Relaxed structures: MgZnS2

Films of MgZnS2 were cut with (100) or (110) faces. Each has the bulk's composition, and bare surfaces. Indices refer to the conventional cell of the ordered crystal (Pmn21). On the hexagonal axes of the simpler crystal in which Mg and Zn aren't told apart, (100) is of the type {11-20} and (110) is of the type {10-10}. The in-plane lattice was held at the bulk's, and all atoms relaxed.

MgZnS2 (Pmn21), relaxed in HSE06:
{"group": "Pmn2_1", "cell": {"a": 3.924, "b": 6.829, "c": 6.362}, "sites": [["Mg", "2a", 0, 0.0866, 0], ["S", "2a", 0, 0.0927, 0.3836], ["S", "2a", 0, 0.4259, 0.8727], ["Zn", "2a", 0, 0.4192, 0.5007]]}

MgZnS2 (Pmn21), relaxed in PBEsol:
{"group": "Pmn2_1", "cell": {"a": 3.887, "b": 6.798, "c": 6.306}, "sites": [["Mg", "2a", 0, 0.0879, 0.9991], ["S", "2a", 0, 0.0963, 0.3852], ["S", "2a", 0, 0.4285, 0.8716], ["Zn", "2a", 0, 0.4204, 0.5011]]}

The (100) surface of MgZnS2 (Pmn21), 11.7 Å film, relaxed in HSE06:
24
Lattice="6.8297 0 0 0 6.3622 0 0 0 22.7187" pbc="T T F"
S 6.262 5.654 6.263
S 3.821 2.332 6.429
Mg 5.922 3.372 6.762
Zn 4.313 0.193 6.939
Mg 0.597 6.322 8.276
S 0.588 2.418 8.4
Zn 2.85 3.113 8.378
S 2.911 5.499 8.455
S 6.218 5.587 10.31
S 3.914 2.323 10.369
Mg 6.241 3.134 10.423
Zn 3.975 6.315 10.419
Zn 2.855 3.134 12.3
S 2.916 5.504 12.349
Mg 0.589 6.315 12.295
S 0.611 2.406 12.408
S 3.919 2.318 14.263
S 6.242 5.599 14.319
Zn 3.98 6.294 14.341
Mg 6.232 3.141 14.443
Zn 2.517 3.374 15.779
Mg 0.908 0.19 15.956
S 3.009 5.513 16.29
S 0.567 2.473 16.456

The (100) surface of MgZnS2 (Pmn21), 11.7 Å film, relaxed in PBEsol:
24
Lattice="6.7978 0 0 0 6.3064 0 0 0 22.7187" pbc="T T F"
S 6.221 5.627 6.261
S 3.772 2.297 6.48
Mg 5.869 3.353 6.814
Zn 4.308 0.192 7.012
Mg 0.598 6.265 8.279
S 0.602 2.41 8.426
Zn 2.843 3.082 8.421
S 2.909 5.436 8.487
S 6.17 5.546 10.302
S 3.877 2.291 10.385
Mg 6.204 3.097 10.441
Zn 3.952 6.258 10.423
Zn 2.846 3.105 12.296
S 2.92 5.444 12.333
Mg 0.594 6.251 12.278
S 0.628 2.393 12.416
S 3.889 2.283 14.231
S 6.195 5.564 14.293
Zn 3.954 6.235 14.298
Mg 6.2 3.111 14.44
Zn 2.489 3.345 15.707
Mg 0.929 0.2 15.904
S 3.025 5.45 16.238
S 0.576 2.474 16.457

The (100) surface of MgZnS2 (Pmn21), 11.7 Å film, relaxed in r2SCAN:
24
Lattice="6.8109 0 0 0 6.3445 0 0 0 22.7187" pbc="T T F"
S 6.234 5.646 6.269
S 3.799 2.314 6.46
Mg 5.904 3.36 6.767
Zn 4.304 0.191 6.978
Mg 0.597 6.308 8.28
S 0.594 2.418 8.408
Zn 2.846 3.104 8.4
S 2.906 5.476 8.472
S 6.193 5.578 10.311
S 3.895 2.311 10.378
Mg 6.22 3.127 10.427
Zn 3.962 6.299 10.421
Zn 2.849 3.127 12.297
S 2.916 5.483 12.34
Mg 0.591 6.3 12.291
S 0.618 2.405 12.408
S 3.905 2.303 14.246
S 6.217 5.591 14.311
Zn 3.965 6.276 14.319
Mg 6.214 3.136 14.439
Zn 2.507 3.363 15.741
Mg 0.907 0.188 15.951
S 3.012 5.486 16.259
S 0.577 2.474 16.449

The (110) surface of MgZnS2 (Pmn21), 10.1 Å film, relaxed in HSE06:
24
Lattice="6.3622 0 0 0 7.8765 0 0 0 20.9537" pbc="T T F"
S 2.507 1.355 6.317
S 2.372 5.421 6.422
Mg 0.254 1.355 6.903
Zn 0.27 5.387 7.108
Mg 3.107 3.375 7.487
Zn 3.07 7.34 7.516
S 5.583 3.408 7.633
S 5.486 7.276 7.74
S 2.294 7.389 9.827
S 2.374 3.329 9.867
Mg 6.287 3.354 10.006
Zn 6.294 7.342 9.998
Mg 3.105 5.381 10.947
Zn 3.113 1.393 10.956
S 5.475 1.346 11.126
S 5.555 5.406 11.087
S 2.305 1.459 13.214
S 2.402 5.327 13.321
Zn 6.251 1.395 13.438
Mg 6.288 5.359 13.467
Zn 3.451 3.348 13.845
Mg 3.436 7.379 14.05
S 5.553 3.313 14.532
S 5.688 7.38 14.637

The (110) surface of MgZnS2 (Pmn21), 10.1 Å film, relaxed in PBEsol:
24
Lattice="6.3064 0 0 0 7.8308 0 0 0 20.9537" pbc="T T F"
S 2.52 1.331 6.315
S 2.345 5.418 6.45
Mg 0.272 1.33 6.94
Zn 0.277 5.362 7.179
Mg 3.07 3.358 7.5
S 5.54 3.394 7.643
Zn 3.036 7.309 7.555
S 5.416 7.221 7.78
S 2.26 7.37 9.821
S 2.358 3.292 9.873
Mg 6.218 3.328 10.016
Zn 6.234 7.303 9.994
Mg 3.064 5.356 10.938
Zn 3.081 1.381 10.96
S 5.413 1.315 11.133
S 5.511 5.392 11.08
S 2.263 1.463 13.174
S 2.387 5.29 13.311
Zn 6.189 1.375 13.399
Mg 6.223 5.326 13.453
Zn 3.43 3.322 13.775
Mg 3.426 7.354 14.013
S 5.499 3.266 14.503
S 5.674 7.353 14.639

The (110) surface of MgZnS2 (Pmn21), 10.1 Å film, relaxed in r2SCAN:
24
Lattice="6.3445 0 0 0 7.8515 0 0 0 20.9537" pbc="T T F"
S 2.51 1.343 6.328
S 2.358 5.417 6.449
Mg 0.25 1.345 6.896
Zn 0.271 5.377 7.144
Mg 3.1 3.365 7.5
Zn 3.058 7.322 7.54
S 5.572 3.402 7.631
S 5.46 7.249 7.754
S 2.283 7.375 9.831
S 2.374 3.311 9.877
Mg 6.271 3.34 10.004
Zn 6.279 7.322 9.993
Mg 3.099 5.367 10.949
Zn 3.107 1.385 10.961
S 5.455 1.332 11.122
S 5.547 5.396 11.076
S 2.288 1.458 13.2
S 2.4 5.306 13.322
Zn 6.23 1.385 13.414
Mg 6.272 5.342 13.454
Zn 3.444 3.33 13.809
Mg 3.422 7.363 14.058
S 5.53 3.291 14.505
S 5.683 7.364 14.626
